Crystal record: Ag6PAs (P-6m2)

The starting structure is that of Li3P (P6_3/mmc), with half of the P replaced by As and Li replaced by Ag in one ordered arrangement.

Structure relaxed by PBE in the program VASP. Also run on that structure: r2SCAN (VASP). Relaxed separately: the machine-learned potential PET-OMAD-S.

Computing times, on virtual CPUs of a shared server
Method | k-points | One run
PBE (VASP) | 9×9×5 | 3.4 min on 1 CPU
r2SCAN (VASP) | 9×9×5 | 3.3 min on 2 CPUs
PET-OMAD-S | n/a | under 1 s on 1 CPU
One run is the wall time to compute the 8-atom cell from scratch, at fixed geometry with those k-points, plus any analysis of its bands, orbitals and charges, which differs between methods.

A machine-learned potential finds that this structure, once disturbed, distorts and gains at least 35 meV per atom. The density of states is a broadened average over interpolated bands, and can be 20% or more from the value at the Fermi level itself. The formation energy's elemental references include orthorhombic P.

Hexagonal, P-6m2 (No. 187), with a = 4.601 Å, c = 8.182 Å
P 1e (2/3, 1/3, 0)
As 1b (0, 0, 1/2)
Ag 1c (1/3, 2/3, 0), 1d (1/3, 2/3, 1/2), 2i (2/3, 1/3, 0.319), 2g (0, 0, 0.172)

At 0 K, PET-OMAD-S finds it unstable, with imaginary vibration at the zone centre (down to 40i cm⁻¹). In PBE it is unstable against its elements.

Formation energy (eV/atom): PBE gives 0.131, PET-OMAD-S gives 0.145
Volume per atom (Å³): PBE gives 18.75, PET-OMAD-S gives 17.58
Density of states at E_F (states/eV per atom): PBE gives 0.22, r2SCAN gives 0.15

It has no band gap in PBE.